Relaxed structures: Pd8AuSn6

In Pd8AuSn6, one Pd atom in 16 (12-fold site) was replaced by Zn or Pt. All runs used one cell of 30 atoms, in which the atoms and the lattice relaxed.

Pd8AuSn6 (R-3), relaxed in HSE06:
{"group": "R-3", "cell": {"a": 7.822, "c": 16.336}, "sites": [["Au", "3a", 0, 0, 0], ["Pd", "6c", 0, 0, 0.3227], ["Pd", "18f", 0.0011, 0.3475, 0.7306], ["Sn", "18f", 0.0068, 0.3211, 0.2295]]}

Zn substituting for Pd (12-fold site) in Pd8AuSn6 (R-3), 1 in 16, relaxed in r2SCAN:
{"group": "R3", "cell": {"a": 7.801, "c": 32.833}, "sites": [["Au", "3a", 0, 0, 0.5092], ["Au", "3a", 0, 0, 0.9963], ["Pd", "3a", 0, 0, 0.1626], ["Pd", "3a", 0, 0, 0.3374], ["Pd", "3a", 0, 0, 0.8261], ["Pd", "9b", 0.0039, 0.6569, 0.5311], ["Pd", "9b", 0.0146, 0.6469, 0.3632], ["Pd", "9b", 0.0219, 0.3534, 0.3037], ["Pd", "9b", 0.0303, 0.3572, 0.1354], ["Sn", "9b", 0.0059, 0.3369, 0.2198], ["Sn", "9b", 0.0067, 0.6404, 0.447], ["Sn", "9b", 0.0195, 0.6811, 0.9468], ["Sn", "9b", 0.0359, 0.3599, 0.0535], ["Zn", "3a", 0, 0, 0.6669]]}

Zn substituting for Pd (12-fold site) in Pd8AuSn6 (R-3), 1 in 16, relaxed in PBEsol:
{"group": "R3", "cell": {"a": 7.752, "c": 32.639}, "sites": [["Au", "3a", 0, 0, 0.5088], ["Au", "3a", 0, 0, 0.9974], ["Pd", "3a", 0, 0, 0.1615], ["Pd", "3a", 0, 0, 0.3358], ["Pd", "3a", 0, 0, 0.8276], ["Pd", "9b", 0.0013, 0.3123, 0.6374], ["Pd", "9b", 0.012, 0.6784, 0.8641], ["Pd", "9b", 0.0154, 0.6485, 0.3629], ["Pd", "9b", 0.0291, 0.3576, 0.1358], ["Sn", "9b", 0.0018, 0.3288, 0.5532], ["Sn", "9b", 0.0065, 0.6403, 0.447], ["Sn", "9b", 0.0228, 0.6812, 0.9468], ["Sn", "9b", 0.0371, 0.3594, 0.0535], ["Zn", "3a", 0, 0, 0.667]]}

Zn substituting for Pd (12-fold site) in Pd8AuSn6 (R-3), 1 in 16, relaxed in HSE06:
{"group": "R3", "cell": {"a": 7.815, "c": 32.638}, "sites": [["Au", "3a", 0, 0, 0.5089], ["Au", "3a", 0, 0, 0.9963], ["Pd", "3a", 0, 0, 0.1642], ["Pd", "3a", 0, 0, 0.3377], ["Pd", "3a", 0, 0, 0.8252], ["Pd", "9b", 0.0063, 0.6806, 0.8644], ["Pd", "9b", 0.0139, 0.6479, 0.363], ["Pd", "9b", 0.0204, 0.3513, 0.3037], ["Pd", "9b", 0.0291, 0.3549, 0.1355], ["Sn", "9b", 0.0059, 0.3336, 0.2196], ["Sn", "9b", 0.0069, 0.642, 0.4471], ["Sn", "9b", 0.0183, 0.6804, 0.9467], ["Sn", "9b", 0.0349, 0.3589, 0.0535], ["Zn", "3a", 0, 0, 0.6668]]}

Pt substituting for Pd (12-fold site) in Pd8AuSn6 (R-3), 1 in 16, relaxed in r2SCAN:
{"group": "R3", "cell": {"a": 7.807, "c": 32.914}, "sites": [["Au", "3a", 0, 0, 0.4997], ["Au", "3a", 0, 0, 0.9967], ["Pd", "3a", 0, 0, 0.1635], ["Pd", "3a", 0, 0, 0.6605], ["Pd", "3a", 0, 0, 0.837], ["Pd", "9b", 0.0039, 0.6564, 0.1346], ["Pd", "9b", 0.0142, 0.3398, 0.1988], ["Pd", "9b", 0.0222, 0.6798, 0.9679], ["Pd", "9b", 0.0244, 0.3374, 0.6987], ["Pt", "3a", 0, 0, 0.3426], ["Sn", "9b", 0.0019, 0.3145, 0.6144], ["Sn", "9b", 0.0065, 0.654, 0.5519], ["Sn", "9b", 0.0091, 0.6936, 0.3856], ["Sn", "9b", 0.0198, 0.3435, 0.7815]]}

Pt substituting for Pd (12-fold site) in Pd8AuSn6 (R-3), 1 in 16, relaxed in PBEsol:
{"group": "R3", "cell": {"a": 7.753, "c": 32.73}, "sites": [["Au", "3a", 0, 0, 0.5], ["Au", "3a", 0, 0, 0.9976], ["Pd", "3a", 0, 0, 0.1636], ["Pd", "3a", 0, 0, 0.6612], ["Pd", "3a", 0, 0, 0.8367], ["Pd", "9b", 0.0044, 0.6565, 0.1349], ["Pd", "9b", 0.0138, 0.3392, 0.1985], ["Pd", "9b", 0.0202, 0.6802, 0.9682], ["Pd", "9b", 0.0219, 0.3369, 0.6985], ["Pt", "3a", 0, 0, 0.341], ["Sn", "9b", 0.0001, 0.3143, 0.6145], ["Sn", "9b", 0.0069, 0.6549, 0.5519], ["Sn", "9b", 0.0085, 0.6915, 0.3856], ["Sn", "9b", 0.0199, 0.3434, 0.7814]]}

Pt substituting for Pd (12-fold site) in Pd8AuSn6 (R-3), 1 in 16, relaxed in HSE06:
{"group": "R3", "cell": {"a": 7.815, "c": 32.724}, "sites": [["Au", "3a", 0, 0, 0.0031], ["Au", "3a", 0, 0, 0.5005], ["Pd", "3a", 0, 0, 0.1615], ["Pd", "3a", 0, 0, 0.3404], ["Pd", "3a", 0, 0, 0.8376], ["Pd", "9b", 0.0023, 0.3562, 0.6348], ["Pd", "9b", 0.0037, 0.3472, 0.1347], ["Pd", "9b", 0.0096, 0.654, 0.3653], ["Pd", "9b", 0.0132, 0.6796, 0.1986], ["Pt", "3a", 0, 0, 0.6568], ["Sn", "9b", 0.0061, 0.3208, 0.8852], ["Sn", "9b", 0.0185, 0.6766, 0.7815], ["Sn", "9b", 0.0202, 0.3515, 0.0522], ["Sn", "9b", 0.0256, 0.6743, 0.2812]]}
